Relaxed structures from a DFT study of Ti on Cd's site in CdS (P63mc)

They can include metastable forms and reference structures, such as a clean host or a free molecule. Learned potentials proposed many of the starting structures, and made any amorphous part.

A periodic cell (Cd23S24Ti, charge +2), relaxed in r2SCAN+rVV10:
48
Lattice="8.2872 0 -6.7361 -4.1436 7.1769 -6.7361 4.1436 7.1769 6.7361" pbc="T T T"
Cd 2.037 8.34 -10.117
S 4.127 4.78 -7.582
S 2.058 8.382 -7.598
S 6.206 8.364 -7.6
Cd 4.111 2.429 -6.7
Ti 8.277 2.388 -6.736
Cd 2.061 5.986 -6.728
Cd 6.153 5.99 -6.739
Cd 4.139 9.569 -6.726
Cd 8.282 9.553 -6.725
Cd 6.227 13.1 -6.741
S 8.296 2.389 -4.439
S 4.146 2.404 -4.175
S -2.069 5.973 -4.174
S 2.06 5.992 -4.187
S 6.214 5.983 -4.226
S 0.007 9.576 -4.222
S 4.15 9.577 -4.201
S 8.294 9.558 -4.185
S 6.226 13.162 -4.226
Cd 0.015 4.76 -3.425
Cd 4.139 4.813 -3.383
Cd 8.275 4.835 -3.385
Cd -2.006 8.352 -3.381
Cd 2.083 8.385 -3.367
Cd 6.215 8.374 -3.37
Cd 8.277 11.949 -3.38
Cd 0.03 11.958 -3.375
Cd 4.158 11.966 -3.371
S 8.289 4.785 -0.866
S 1.875 1.3 -0.759
S -0.002 4.562 -0.762
S 4.142 4.792 -0.85
S 2.051 8.337 -0.832
S 6.245 8.366 -0.833
S 10.535 8.481 -0.758
S -0.001 11.947 -0.842
S 4.127 11.988 -0.834
Cd 4.141 9.566 -0.053
Cd 4.174 2.436 0.001
Cd 2.119 5.979 0.041
Cd 6.217 5.978 0.009
Cd 2.046 13.105 0.036
S 6.23 5.989 2.548
S 4.148 9.565 2.502
S 2.083 5.974 2.564
Cd 2.089 8.384 3.306
Cd 6.205 8.378 3.307

A periodic cell (Cd23S24Ti, atomic moments summing to 1.6 μB), relaxed in r2SCAN+rVV10:
48
Lattice="8.2872 0 -6.7361 -4.1436 7.1769 -6.7361 4.1436 7.1769 6.7361" pbc="T T T"
S 4.129 4.774 -7.573
S 2.064 8.369 -7.586
S 6.203 8.365 -7.588
Cd 6.21 5.968 -6.761
Cd -2.084 5.987 -6.731
Cd 2.062 5.978 -6.739
Cd 4.135 9.56 -6.734
Cd 8.278 9.553 -6.74
S 8.292 2.402 -4.297
S 4.148 2.396 -4.194
S -2.061 5.983 -4.19
S 2.074 5.987 -4.201
S 6.219 5.986 -4.218
S 0.005 9.573 -4.209
S 4.149 9.577 -4.198
S 8.297 9.568 -4.2
S 6.223 13.165 -4.219
Cd 2.079 1.202 -3.357
Cd 6.242 1.209 -3.389
Cd 0.011 4.787 -3.353
Cd 4.15 4.793 -3.372
Cd 8.289 4.779 -3.392
Cd -2.083 8.389 -3.392
Cd 2.074 8.378 -3.371
Cd 6.223 8.374 -3.375
Cd 0.014 11.96 -3.369
Cd 4.157 11.973 -3.374
Cd 8.289 11.965 -3.377
S 8.282 4.773 -0.852
S 2.008 1.223 -0.809
S -0.003 4.713 -0.807
S 4.14 4.781 -0.833
S 2.064 8.353 -0.833
S 6.216 8.366 -0.837
S 10.409 8.402 -0.813
S -0.002 11.948 -0.829
S 4.126 11.968 -0.836
Ti -0.004 2.386 -0.033
Cd 4.13 2.379 -0.016
Cd 2.061 5.963 0.007
Cd 6.212 5.973 -0.003
Cd 10.349 5.981 -0.027
Cd 4.138 9.565 -0.019
Cd 8.292 9.553 0
S 2.082 5.989 2.547
S 6.223 5.99 2.536
S 4.155 9.577 2.52
Cd 2.088 8.386 3.374

A periodic cell (Cd23S24Ti, charge +1, atomic moments summing to 0.8 μB), relaxed in r2SCAN+rVV10:
48
Lattice="8.2872 0 -6.7361 -4.1436 7.1769 -6.7361 4.1436 7.1769 6.7361" pbc="T T T"
S 4.12 4.778 -7.569
S 2.057 8.38 -7.585
S 6.201 8.361 -7.588
Cd 4.133 2.406 -6.704
Cd 2.051 5.984 -6.727
Cd 6.18 5.971 -6.742
Cd 8.278 9.548 -6.727
Cd 4.136 9.569 -6.727
Cd 6.221 13.141 -6.745
S 8.296 2.393 -4.367
S 4.144 2.395 -4.168
S -2.06 5.976 -4.167
S 2.062 5.986 -4.187
S 6.22 5.984 -4.212
S 0.008 9.578 -4.211
S 4.15 9.576 -4.195
S 8.3 9.561 -4.188
S 6.225 13.164 -4.215
Cd 2.063 1.205 -3.368
Cd 6.219 1.188 -3.382
Cd 0.017 4.765 -3.368
Cd 4.145 4.804 -3.375
Cd 8.285 4.798 -3.383
Cd -2.042 8.375 -3.382
Cd 2.08 8.379 -3.369
Cd 6.222 8.376 -3.369
Cd 0.021 11.962 -3.365
Cd 4.155 11.969 -3.369
Cd 8.284 11.955 -3.37
S 8.287 4.787 -0.851
S 1.936 1.254 -0.762
S -0.012 4.633 -0.77
S 4.14 4.789 -0.837
S 2.053 8.339 -0.829
S 6.236 8.37 -0.829
S 10.476 8.452 -0.78
S -0.005 11.947 -0.829
S 4.121 11.974 -0.829
Ti -0.005 2.388 -0.015
Cd 4.141 2.41 -0.005
Cd 2.085 5.965 0.03
Cd 6.214 5.981 0.011
Cd 4.138 9.56 -0.034
Cd 2.05 13.131 0.034
S 4.151 9.569 2.518
S 2.08 5.984 2.562
S 6.226 5.996 2.552
Cd 2.092 8.385 3.362

A periodic cell (Cd47S48Ti, charge +2), relaxed in r2SCAN+rVV10:
96
Lattice="0 0 13.4722 12.4308 7.1769 0 0 14.3539 0" pbc="T T T"
Cd 4.181 2.435 0.012
Cd 2.125 5.99 0.026
Cd 6.218 5.983 0.005
Cd 8.253 9.61 0.026
Cd 2.047 13.101 0.026
Cd 6.204 13.155 0.005
Cd 10.296 13.165 0.013
Cd 12.427 16.736 0.005
Cd 10.375 20.276 0.013
S 0.004 2.39 2.294
S 4.144 2.406 2.526
S 2.081 5.967 2.537
S 6.224 5.983 2.533
S 0.004 9.562 2.533
S 4.147 9.568 2.523
S 8.298 9.581 2.537
S 10.351 13.145 2.527
S 2.06 13.156 2.537
S 6.212 13.159 2.534
S 8.292 16.744 2.517
S 10.376 20.33 2.527
Cd 4.169 4.795 3.394
Cd 10.314 8.338 3.364
Cd 2.08 8.382 3.376
Cd 6.209 8.372 3.375
Cd 0 11.936 3.394
Cd 4.152 11.95 3.377
Cd 8.269 11.974 3.395
Cd 12.428 12.019 3.363
Cd 2.132 15.523 3.365
Cd 6.23 15.549 3.371
Cd 10.358 15.556 3.371
Cd 8.286 19.128 3.37
S 2.061 1.204 5.875
S 0.001 4.766 5.874
S 4.143 4.782 5.92
S 2.076 8.364 5.905
S 6.222 8.378 5.904
S 10.375 8.378 5.875
S 0 11.962 5.921
S 4.137 11.961 5.905
S 8.292 11.959 5.921
S 10.359 15.539 5.901
S 6.211 15.554 5.9
S 8.297 19.14 5.9
Cd 0.003 2.39 6.718
Cd 2.07 5.978 6.728
Cd 6.224 5.983 6.722
Cd 10.359 5.982 6.732
Cd 0.001 9.56 6.722
Cd 4.145 9.567 6.733
Cd 8.291 9.565 6.729
Cd 2.074 13.159 6.729
Cd 6.211 13.16 6.723
Cd 10.365 13.155 6.733
Cd 4.145 16.743 6.732
Cd 8.289 16.744 6.723
S 0.006 2.389 9.263
S 2.065 5.974 9.282
S 6.225 5.984 9.259
S 10.362 5.991 9.285
S 0.005 9.561 9.259
S 4.147 9.566 9.274
S 8.301 9.56 9.283
S 10.376 13.147 9.286
S 2.077 13.167 9.283
S 6.213 13.158 9.26
S 4.139 16.739 9.286
S 8.292 16.743 9.265
Cd 10.367 8.375 10.046
Cd 2.073 15.549 10.05
Cd 0.008 4.776 10.051
Cd 4.161 4.793 10.061
Cd 2.076 8.378 10.088
Cd 6.213 8.369 10.088
Cd 0.004 11.944 10.06
Cd 4.153 11.955 10.087
Cd 8.278 11.967 10.06
Cd 6.228 15.544 10.082
Cd 10.363 15.555 10.079
Cd 8.283 19.13 10.081
S 4.141 4.786 12.607
S 8.298 4.804 12.627
S 2.057 8.347 12.633
S 6.243 8.376 12.633
S 4.121 11.98 12.632
S 8.28 11.958 12.606
S 6.188 15.546 12.628
S 10.367 15.522 12.626
S 12.429 19.133 12.606
S 1.884 1.3 12.718
S 10.547 8.48 12.713
S 12.429 11.744 12.718
Ti -0.001 2.391 13.468
Cd 4.142 9.566 13.462
Cd 8.284 16.743 13.457

A periodic cell (Cd47S48Ti, atomic moments summing to 1.6 μB), relaxed in r2SCAN+rVV10:
96
Lattice="0 0 13.4722 12.4308 7.1769 0 0 14.3539 0" pbc="T T T"
S 0.003 2.396 2.451
S 4.144 2.392 2.523
S 2.074 5.981 2.53
S 6.217 5.981 2.527
S 10.361 5.986 2.517
S 0 9.57 2.529
S 4.146 9.571 2.53
S 8.292 9.567 2.527
S 2.07 13.161 2.53
S 6.216 13.155 2.528
S 10.36 13.155 2.52
S 8.289 16.747 2.525
Cd 2.061 1.208 3.344
Cd -0.001 4.774 3.343
Cd 10.378 8.381 3.343
Cd 4.147 4.782 3.361
Cd 8.294 4.788 3.355
Cd 2.073 8.375 3.362
Cd 6.219 8.374 3.361
Cd 4.141 11.964 3.363
Cd 8.29 11.961 3.358
Cd 10.359 15.544 3.356
Cd 6.215 15.55 3.357
Cd 12.427 19.141 3.358
S 2.067 1.202 5.883
S 0 4.779 5.881
S 4.143 4.783 5.9
S 8.293 4.788 5.895
S 2.072 8.372 5.901
S 6.218 8.376 5.9
S 10.37 8.379 5.88
S 4.141 11.963 5.902
S 8.291 11.962 5.897
S 10.361 15.545 5.896
S 6.213 15.551 5.896
S 12.43 19.142 5.898
Cd 0.003 2.396 6.73
Cd 4.139 2.389 6.729
Cd 2.067 5.977 6.728
Cd 6.217 5.981 6.725
Cd 10.361 5.99 6.728
Cd -0.001 9.571 6.727
Cd 4.144 9.57 6.732
Cd 8.296 9.568 6.725
Cd 2.07 13.167 6.726
Cd 6.217 13.157 6.727
Cd 10.366 13.153 6.73
Cd 8.289 16.747 6.721
S 0.007 2.396 9.268
S 2.069 5.979 9.27
S 6.216 5.981 9.264
S 10.362 5.991 9.269
S 0.003 9.571 9.266
S 4.146 9.57 9.272
S 8.296 9.564 9.265
S 2.073 13.165 9.267
S 6.218 13.155 9.265
S 10.367 13.152 9.271
S 4.141 16.742 9.271
S 8.29 16.746 9.261
Cd 2.073 1.197 10.114
Cd 0.006 4.784 10.117
Cd 4.145 4.784 10.096
Cd 8.291 4.786 10.088
Cd 2.073 8.373 10.099
Cd 6.221 8.374 10.096
Cd 10.369 8.381 10.111
Cd 0.002 11.965 10.093
Cd 4.142 11.964 10.098
Cd 8.29 11.957 10.092
Cd 6.219 15.548 10.092
Cd 10.362 15.548 10.091
S 4.131 4.775 12.633
S 8.285 4.786 12.629
S 2.063 8.357 12.637
S 6.218 8.37 12.636
S 4.126 11.964 12.637
S 8.281 11.95 12.63
S 6.202 15.541 12.631
S 10.355 15.535 12.63
S 12.424 19.135 12.63
S 2.001 1.228 12.658
S 10.419 8.406 12.657
S 12.425 11.88 12.661
Cd 10.354 5.989 13.449
Cd 2.052 5.962 13.466
Cd 6.205 5.973 13.462
Cd 4.137 9.565 13.463
Cd 8.297 9.555 13.462
Ti 12.425 9.562 13.461
Cd 6.209 13.147 13.463
Cd 10.361 13.14 13.45
Cd 2.058 13.169 13.465
Cd 4.125 16.731 13.455
Cd 8.281 16.74 13.458
Cd 12.424 16.741 13.463

A periodic cell (Cd47S48Ti, charge +1, atomic moments summing to 0.8 μB), relaxed in r2SCAN+rVV10:
96
Lattice="0 0 13.4722 12.4308 7.1769 0 0 14.3539 0" pbc="T T T"
Cd 4.149 2.408 0.001
Cd 2.077 5.966 0.009
Cd 6.211 5.976 0.003
Cd 8.28 9.582 0.017
Cd 2.048 13.123 0.018
Cd 6.203 13.149 0.006
Cd 10.319 13.153 0.011
Cd 12.42 16.733 0.005
Cd 10.371 20.33 0.001
S 0.018 2.391 2.366
S 4.147 2.399 2.528
S 2.081 5.974 2.533
S 6.223 5.982 2.536
S 0.002 9.565 2.539
S 4.149 9.567 2.531
S 8.304 9.571 2.54
S 10.359 13.145 2.539
S 2.066 13.157 2.542
S 6.214 13.156 2.539
S 8.292 16.745 2.527
S 10.371 20.337 2.526
Cd 10.368 8.365 3.348
Cd 0.008 4.798 3.351
Cd 4.16 4.789 3.382
Cd 2.077 8.377 3.374
Cd 6.218 8.373 3.373
Cd 4.147 11.955 3.378
Cd 8.279 11.965 3.385
Cd 2.1 15.544 3.357
Cd 6.224 15.549 3.37
Cd 10.359 15.547 3.373
Cd 8.292 19.135 3.369
Cd 12.429 19.126 3.384
S 2.063 1.203 5.88
S 0.002 4.769 5.877
S 4.143 4.78 5.916
S 2.075 8.365 5.909
S 6.221 8.375 5.907
S 10.375 8.379 5.876
S 0.001 11.962 5.918
S 4.139 11.961 5.912
S 8.292 11.96 5.918
S 10.36 15.539 5.908
S 6.21 15.552 5.905
S 8.295 19.139 5.904
Cd 0.003 2.391 6.729
Cd 2.067 5.974 6.734
Cd 6.221 5.98 6.729
Cd 10.361 5.987 6.733
Cd 0.001 9.563 6.731
Cd 4.145 9.566 6.739
Cd 8.296 9.564 6.73
Cd 2.072 13.164 6.736
Cd 6.215 13.158 6.731
Cd 10.369 13.15 6.74
Cd 4.14 16.741 6.739
Cd 8.289 16.744 6.73
S 0.007 2.391 9.27
S 2.067 5.973 9.283
S 6.222 5.981 9.268
S 10.362 5.99 9.279
S 0.004 9.566 9.27
S 4.146 9.566 9.281
S 8.303 9.559 9.278
S 10.376 13.145 9.288
S 2.076 13.172 9.286
S 6.217 13.156 9.27
S 4.133 16.735 9.29
S 8.291 16.742 9.272
Cd 2.067 1.198 10.103
Cd 0.011 4.775 10.093
Cd 4.155 4.787 10.081
Cd 2.074 8.373 10.1
Cd 6.219 8.371 10.097
Cd 10.368 8.373 10.09
Cd 0.004 11.955 10.083
Cd 4.148 11.958 10.099
Cd 8.285 11.96 10.082
Cd 6.223 15.545 10.094
Cd 10.363 15.549 10.092
Cd 8.289 19.134 10.091
S 4.131 4.781 12.623
S 8.301 4.805 12.636
S 2.057 8.344 12.643
S 6.237 8.37 12.639
S 4.12 11.967 12.642
S 8.276 11.953 12.625
S 6.19 15.543 12.637
S 10.353 15.526 12.636
S 12.42 19.127 12.625
S 1.954 1.243 12.715
S 10.485 8.464 12.678
S 12.398 11.819 12.691
Ti 0.012 2.393 13.456
Cd 4.141 9.558 13.467
Cd 8.278 16.747 13.463

A periodic cell (Cd23S24Ti, charge +2), relaxed in HSE06:
48
Lattice="8.2872 0 -6.7361 -4.1436 7.1769 -6.7361 4.1436 7.1769 6.7361" pbc="T T T"
Cd 2.033 8.337 -10.118
S 4.128 4.78 -7.58
S 2.058 8.382 -7.602
S 6.205 8.363 -7.605
Cd 4.106 2.431 -6.699
Cd 2.059 5.988 -6.728
Cd 6.151 5.993 -6.739
Cd 4.139 9.568 -6.725
Cd 8.281 9.552 -6.726
Cd 6.225 13.097 -6.74
S 8.293 2.39 -4.461
S 4.144 2.402 -4.174
S -2.069 5.975 -4.172
S 2.059 5.989 -4.186
S 6.215 5.981 -4.228
S 0.006 9.577 -4.224
S 4.149 9.574 -4.201
S 8.297 9.556 -4.184
S 6.226 13.162 -4.227
Cd 0.015 4.761 -3.428
Cd 4.14 4.813 -3.379
Cd 8.274 4.839 -3.386
Cd -2.005 8.355 -3.383
Cd 2.083 8.384 -3.367
Cd 6.213 8.375 -3.37
Cd 8.276 11.947 -3.377
Cd 0.031 11.957 -3.372
Cd 4.157 11.961 -3.369
S 8.291 4.783 -0.87
S 1.862 1.305 -0.752
S -0.003 4.548 -0.754
S 4.142 4.79 -0.845
S 2.049 8.335 -0.829
S 6.248 8.367 -0.832
S 10.553 8.49 -0.75
S 0 11.95 -0.839
S 4.124 11.991 -0.831
Cd 4.141 9.566 -0.058
Ti -0.003 2.39 -0.008
Cd 4.176 2.434 0.001
Cd 2.122 5.981 0.041
Cd 6.22 5.979 0.009
Cd 2.047 13.101 0.04
S 4.148 9.567 2.501
S 2.082 5.977 2.565
S 6.23 5.992 2.551
Cd 2.091 8.387 3.306
Cd 6.201 8.378 3.307

A periodic cell (Cd23S24Ti, charge +1, net moment 1 μB), relaxed in HSE06:
48
Lattice="8.2872 0 -6.7361 -4.1436 7.1769 -6.7361 4.1436 7.1769 6.7361" pbc="T T T"
S 4.121 4.774 -7.565
S 2.052 8.379 -7.588
S 6.201 8.365 -7.592
Cd 4.14 2.401 -6.711
Ti 8.281 2.4 -6.74
Cd 2.053 5.984 -6.727
Cd 6.171 5.982 -6.741
Cd 4.135 9.566 -6.725
Cd 8.277 9.552 -6.729
Cd 6.217 13.128 -6.737
S 8.296 2.403 -4.346
S 4.145 2.399 -4.18
S -2.062 5.978 -4.163
S 2.061 5.984 -4.184
S 6.217 5.983 -4.215
S 0.009 9.577 -4.216
S 4.151 9.575 -4.194
S 8.295 9.564 -4.191
S 6.226 13.165 -4.208
Cd 6.215 1.193 -3.385
Cd 0.013 4.767 -3.369
Cd 4.146 4.803 -3.372
Cd 8.284 4.81 -3.379
Cd -2.041 8.38 -3.385
Cd 2.08 8.38 -3.367
Cd 6.221 8.374 -3.368
Cd 0.021 11.96 -3.364
Cd 4.155 11.968 -3.368
Cd 8.283 11.954 -3.367
S 8.287 4.781 -0.852
S 1.927 1.229 -0.782
S -0.009 4.665 -0.753
S 4.142 4.783 -0.833
S 2.056 8.345 -0.827
S 6.239 8.37 -0.827
S 10.485 8.422 -0.796
S -0.004 11.95 -0.827
S 4.124 11.972 -0.828
Cd 4.136 2.403 -0.008
Cd 2.096 5.975 0.03
Cd 6.216 5.979 0.01
Cd 4.14 9.561 -0.029
Cd 2.054 13.121 0.039
S 6.225 5.993 2.55
S 4.151 9.57 2.523
S 2.082 5.984 2.561
Cd 2.084 8.387 3.348
Cd 6.211 8.38 3.355

A periodic cell (Cd23S24Ti, net moment 2 μB), relaxed in HSE06:
48
Lattice="8.2872 0 -6.7361 -4.1436 7.1769 -6.7361 4.1436 7.1769 6.7361" pbc="T T T"
S 4.132 4.776 -7.574
S 2.068 8.369 -7.582
S 6.206 8.366 -7.581
Cd 6.212 5.97 -6.758
Cd 2.064 5.976 -6.741
Cd 4.138 9.564 -6.736
Cd 8.279 9.558 -6.742
S 8.293 2.398 -4.265
S 4.149 2.396 -4.199
S -2.065 5.985 -4.196
S 2.075 5.987 -4.202
S 6.22 5.986 -4.215
S 0.006 9.573 -4.21
S 4.149 9.576 -4.2
S 8.294 9.568 -4.203
S 6.223 13.164 -4.215
Cd 2.081 1.199 -3.361
Cd 6.236 1.206 -3.387
Cd 0.009 4.791 -3.36
Cd 4.151 4.792 -3.375
Cd 8.29 4.779 -3.387
Cd -2.077 8.387 -3.386
Cd 2.075 8.378 -3.372
Cd 6.223 8.373 -3.375
Cd 0.011 11.962 -3.371
Cd 4.155 11.972 -3.375
Cd 8.289 11.963 -3.377
S 2.025 1.212 -0.816
S -0.002 4.736 -0.818
S 4.138 4.779 -0.837
S 8.28 4.778 -0.846
S 2.066 8.36 -0.833
S 6.214 8.367 -0.836
S 10.389 8.389 -0.823
S -0.003 11.953 -0.833
S 4.134 11.96 -0.837
Ti -0.01 2.387 -0.025
Cd 4.134 2.38 -0.016
Cd 2.063 5.969 0.002
Cd 6.209 5.973 -0.005
Cd 10.35 5.98 -0.022
Cd 4.139 9.564 -0.008
Cd 8.288 9.557 -0.004
Cd 2.065 13.159 0
S 2.079 5.986 2.541
S 6.222 5.987 2.534
S 4.153 9.575 2.533
Cd 2.082 8.38 3.37

A periodic cell (Cd23S24Ti, charge +2), relaxed in DD-RSH-CAM:
48
Lattice="8.2872 0 -6.7361 -4.1436 7.1769 -6.7361 4.1436 7.1769 6.7361" pbc="T T T"
S 4.129 4.779 -7.579
S 2.057 8.383 -7.605
S 6.205 8.361 -7.607
Cd 4.112 2.431 -6.698
Cd 2.06 5.989 -6.728
Cd 6.154 5.99 -6.741
Cd 4.138 9.568 -6.725
Cd 8.28 9.552 -6.726
Cd 6.226 13.102 -6.742
S 8.293 2.39 -4.479
S 4.144 2.402 -4.172
S -2.068 5.975 -4.17
S 2.057 5.989 -4.185
S 6.216 5.98 -4.229
S 0.005 9.577 -4.225
S 4.149 9.574 -4.2
S 8.299 9.555 -4.183
S 6.226 13.163 -4.228
Cd 6.181 1.163 -3.386
Cd 0.014 4.759 -3.423
Cd 4.139 4.814 -3.379
Cd 8.275 4.835 -3.39
Cd -2.009 8.358 -3.388
Cd 2.082 8.384 -3.367
Cd 6.213 8.374 -3.369
Cd 8.276 11.946 -3.377
Cd 0.031 11.957 -3.372
Cd 4.158 11.961 -3.369
S 8.293 4.784 -0.872
S 4.141 4.789 -0.845
S 2.047 8.333 -0.827
S 6.251 8.367 -0.829
S 0 11.951 -0.839
S 4.122 11.993 -0.829
S 1.849 1.312 -0.747
S -0.004 4.532 -0.748
S 10.568 8.498 -0.745
Cd 4.141 9.566 -0.06
Ti -0.002 2.39 -0.01
Cd 4.172 2.432 -0.001
Cd 2.119 5.976 0.041
Cd 6.221 5.978 0.009
Cd 2.045 13.106 0.04
S 4.148 9.567 2.5
S 2.082 5.977 2.567
S 6.231 5.994 2.553
Cd 2.094 8.388 3.31
Cd 6.199 8.38 3.311

A periodic cell (Cd23S24Ti, charge +1, net moment 1 μB), relaxed in DD-RSH-CAM:
48
Lattice="8.2872 0 -6.7361 -4.1436 7.1769 -6.7361 4.1436 7.1769 6.7361" pbc="T T T"
S 4.124 4.776 -7.565
S 2.059 8.378 -7.592
S 6.2 8.366 -7.588
Cd 4.125 2.407 -6.702
Cd 2.056 5.985 -6.729
Cd 6.172 5.985 -6.738
Cd 4.134 9.569 -6.724
Cd 8.278 9.551 -6.729
Cd 6.219 13.147 -6.745
S 8.309 2.392 -4.345
S 4.145 2.395 -4.167
S -2.064 5.976 -4.168
S 2.065 5.987 -4.188
S 6.219 5.981 -4.21
S 0.008 9.577 -4.214
S 4.15 9.574 -4.193
S 8.297 9.564 -4.189
S 6.224 13.162 -4.216
Cd 2.064 1.204 -3.367
Cd 6.223 1.186 -3.387
Cd 0.015 4.771 -3.38
Cd 4.145 4.804 -3.371
Cd 8.288 4.801 -3.385
Cd -2.035 8.371 -3.378
Cd 2.079 8.381 -3.366
Cd 6.221 8.374 -3.368
Cd 0.021 11.96 -3.364
Cd 4.154 11.967 -3.368
Cd 8.282 11.954 -3.368
S 8.292 4.787 -0.853
S -0.038 4.647 -0.782
S 4.137 4.79 -0.832
S 2.053 8.339 -0.826
S 6.233 8.369 -0.827
S 10.463 8.462 -0.801
S -0.009 11.949 -0.827
S 4.126 11.973 -0.828
S 1.956 1.232 -0.749
Ti 0.002 2.387 -0.005
Cd 4.151 2.411 -0.006
Cd 2.077 5.964 0.025
Cd 6.216 5.979 0.01
Cd 4.137 9.561 -0.03
Cd 2.052 13.115 0.037
S 4.152 9.57 2.523
S 2.082 5.981 2.556
S 6.225 5.997 2.553
Cd 2.086 8.383 3.345

A periodic cell (Cd23S24Ti, net moment 2 μB), relaxed in DD-RSH-CAM:
48
Lattice="8.2872 0 -6.7361 -4.1436 7.1769 -6.7361 4.1436 7.1769 6.7361" pbc="T T T"
S 4.131 4.776 -7.574
S 2.069 8.369 -7.581
S 6.206 8.368 -7.58
Cd 6.209 5.972 -6.758
Cd 2.064 5.976 -6.741
Cd 4.137 9.564 -6.735
Cd 8.28 9.558 -6.742
S 4.149 2.396 -4.2
S 8.293 2.398 -4.248
S -2.066 5.985 -4.196
S 2.076 5.987 -4.203
S 6.219 5.986 -4.215
S 0.007 9.574 -4.211
S 4.149 9.576 -4.2
S 8.293 9.569 -4.204
S 6.222 13.163 -4.215
Cd 2.082 1.198 -3.364
Cd 6.234 1.204 -3.385
Cd 0.009 4.792 -3.363
Cd 4.151 4.792 -3.375
Cd 8.289 4.782 -3.386
Cd -2.074 8.386 -3.384
Cd 2.075 8.378 -3.372
Cd 6.223 8.373 -3.375
Cd 0.011 11.962 -3.371
Cd 4.155 11.972 -3.375
Cd 8.289 11.963 -3.378
S 2.038 1.203 -0.821
S -0.002 4.751 -0.823
S 4.139 4.779 -0.836
S 8.279 4.777 -0.845
S 2.066 8.361 -0.833
S 6.213 8.367 -0.837
S 10.376 8.382 -0.828
S -0.003 11.952 -0.832
S 4.135 11.959 -0.837
Ti -0.01 2.388 -0.021
Cd 4.136 2.38 -0.017
Cd 2.065 5.971 0.002
Cd 6.209 5.974 -0.005
Cd 10.349 5.977 -0.022
Cd 4.139 9.564 -0.008
Cd 8.285 9.558 -0.004
Cd 2.066 13.155 0
S 2.08 5.985 2.541
S 6.222 5.986 2.533
S 4.153 9.576 2.533
Cd 2.08 8.38 3.366
